Relaxed structures: GeSi4

Films of GeSi4 were cut with (001) or (100) faces. Hydrogen caps every broken bond. Indices refer to the conventional cell of the ordered crystal (C2/m). On the cubic axes of the simpler crystal in which Si and Ge aren't told apart, (001) is of the type {311} and (100) is of the type {211}. The in-plane lattice was held at the bulk's, and all atoms relaxed.

The (001) surface of GeSi4 (C2/m), 8.3 Å film, hydrogen-capped, relaxed in PBE (GPAW):
16
Lattice="6.7682 0 0 -1.132 3.7473 0 0 0 21.8835" pbc="T T F"
H 0.163 0.049 6.495
H 3.212 0.137 6.616
H 2.751 1.664 6.616
Si 2.788 2.887 7.455
Ge 5.061 3.573 7.858
Si -0.549 1.879 9.115
Si 1.686 2.554 9.513
Si 2.826 0.854 10.73
Si 5.068 1.531 11.153
Si 5.076 3.578 12.37
Si 1.675 0.506 12.768
Ge 1.702 2.559 14.025
Si 3.974 3.245 14.429
H 5.143 0.721 15.268
H 4.682 2.248 15.268
H 0.963 2.336 15.389
